RbKHo2S4 (C2/m)

The starting structure is that of RbHoS2 (R-3m), with half of the Rb replaced by K in one ordered arrangement.

Method
The DFT code relaxed the cell in PBE, with the DFT code's soft PAW datasets, plane waves to 420 eV, Gaussian smearing of 0.1 eV. That geometry also served for the hybrid HSE06. A copy was also relaxed with the machine-learned potential PET-OMat-S.

Computing times, on virtual CPUs of a shared Intel Xeon (Granite Rapids) server
Method | k-points | One run
PBE | 9×5×9 | 2.1 min on 8 CPUs
HSE06 | 5×3×5 | 5.8 min on 8 CPUs
PET-OMat-S | n/a | under 1 s on 1 CPU
One run is the wall time to compute the 8-atom cell from scratch, at fixed geometry with those k-points, plus any analysis of its bands, orbitals and charges, which differs between methods.

The formation energy's elemental references include the S8 molecule. PBE: Without U the 4f levels lie too near the Fermi level. HSE06: An open 4f shell can settle in one of several states, which need not be the lowest. The spins were started parallel, and another order may lie lower.

Structure
The crystal is monoclinic (C2/m). Its primitive cell in POSCAR format:
RbKHo2S4
1.0
0 4.0745 0
-1.0603 0 6.979
7.5856 -2.0373 -0.0294
S K Rb Ho
4 1 1 2
Direct
0.1514 0.3874 0.3029
0.346 0.1185 0.692
0.654 0.8815 0.308
0.8486 0.6126 0.6971
0.5 0.5 0
0 0 0
0.7491 0.2506 0.4983
0.2509 0.7494 0.5017

K has 6 S at 3.26 to 3.28 Å; Rb has 6 S at 3.29 to 3.30 Å; Ho has 6 S at 2.76 to 2.78 Å.

Properties
Property | PBE | HSE06 | PET-OMat-S
Band gap (eV) | 0.41 | 3.26 | n/a
Formation energy (eV/atom) | −1.810 | n/a | −1.876
Spin moment per atom (μB) | 1.00 | 1.00 | n/a
Volume per atom (Å³) | 26.95 | n/a | 26.72
Bulk modulus (GPa) | n/a | n/a | 44

In PBE the valence edge is mainly Ho f and S p; the conduction edge is mainly Ho f. r2SCAN in a DFT program has no result, as it didn't converge within the allowed steps.

Stability
At 0 K, PET-OMat-S finds no imaginary vibration in a supercell of 16 atoms.